Relaxed structures: SrFeO3

In SrFeO3, the spins of the Fe atoms were started parallel, alternating in sign from one plane of Fe to the next, or absent. The atoms, the lattice and the sizes of the moments relaxed in each state.

SrFeO3 (Pm-3m), spins ferromagnetic, relaxed in PBEsol (VASP):
{"group": "Pm-3m", "cell": {"a": 3.795}, "sites": [["Fe", "1b", 0.5, 0.5, 0.5], ["O", "3c", 0, 0.5, 0.5], ["Sr", "1a", 0, 0, 0]]}

SrFeO3 (started in Pm-3m), spins alternating (001) planes, relaxed in PBEsol (VASP):
{"group": "P4/mmm", "cell": {"a": 3.815, "c": 3.77}, "sites": [["Fe", "1d", 0.5, 0.5, 0.5], ["O", "1c", 0.5, 0.5, 0], ["O", "2e", 0, 0.5, 0.5], ["Sr", "1a", 0, 0, 0]]}

SrFeO3 (started in Pm-3m), spins alternating (110) planes, relaxed in PBEsol (VASP):
{"group": "P4/mmm", "cell": {"a": 3.813, "c": 3.801}, "sites": [["Fe", "1d", 0.5, 0.5, 0.5], ["O", "1c", 0.5, 0.5, 0], ["O", "2e", 0, 0.5, 0.5], ["Sr", "1a", 0, 0, 0]]}

SrFeO3 (Pm-3m), spins alternating (111) planes, relaxed in PBEsol (VASP):
{"group": "Pm-3m", "cell": {"a": 3.807}, "sites": [["Fe", "1b", 0.5, 0.5, 0.5], ["O", "3c", 0, 0.5, 0.5], ["Sr", "1a", 0, 0, 0]]}

SrFeO3 (Pm-3m), no spin, relaxed in PBEsol (VASP):
{"group": "Pm-3m", "cell": {"a": 3.752}, "sites": [["Fe", "1b", 0.5, 0.5, 0.5], ["O", "3c", 0, 0.5, 0.5], ["Sr", "1a", 0, 0, 0]]}
